Relaxed structures: Ir3NiSi2

The Ni and Ir atoms of Ir3NiSi2 were arranged in different patterns on the sites that they share. All patterns used one cell of 12 atoms with 8 of these sites, and the atoms and the lattice relaxed.

Ir3NiSi2 (P-4m2), relaxed in r2SCAN (VASP):
{"group": "P-4m2", "cell": {"a": 3.92, "c": 5.559}, "sites": [["Ir", "1b", 0.5, 0.5, 0], ["Ir", "1c", 0.5, 0.5, 0.5], ["Ir", "1d", 0, 0, 0.5], ["Ni", "1a", 0, 0, 0], ["Si", "2g", 0, 0.5, 0.7519]]}

Ir3NiSi2 (P-4m2), relaxed in PBEsol (VASP):
{"group": "P-4m2", "cell": {"a": 3.905, "c": 5.552}, "sites": [["Ir", "1b", 0.5, 0.5, 0], ["Ir", "1c", 0.5, 0.5, 0.5], ["Ir", "1d", 0, 0, 0.5], ["Ni", "1a", 0, 0, 0], ["Si", "2g", 0, 0.5, 0.7535]]}

Ir3NiSi2 (I-42d), relaxed in PBEsol (VASP):
{"group": "I-42d", "cell": {"a": 5.542, "c": 11.027}, "sites": [["Ir", "4b", 0, 0, 0.5], ["Ir", "8c", 0, 0, 0.2449], ["Ni", "4a", 0, 0, 0], ["Si", "8d", 0.248, 0.25, 0.625]]}

Ir3NiSi2 (Fmmm), relaxed in PBEsol (VASP):
{"group": "Fmmm", "cell": {"a": 7.781, "b": 7.855, "c": 11.104}, "sites": [["Ir", "8i", 0, 0, 0.1299], ["Ir", "16j", 0.25, 0.25, 0.1244], ["Ni", "8i", 0, 0, 0.3779], ["Si", "8c", 0, 0.25, 0.25], ["Si", "8g", 0.2498, 0, 0.5]]}

Ir3NiSi2 (Ibam), relaxed in PBEsol (VASP):
{"group": "Ibam", "cell": {"a": 5.509, "b": 11.002, "c": 5.601}, "sites": [["Ir", "4a", 0, 0, 0.25], ["Ir", "8g", 0, 0.2562, 0.25], ["Ni", "4b", 0, 0.5, 0.25], ["Si", "8j", 0.2474, 0.1234, 0.5]]}
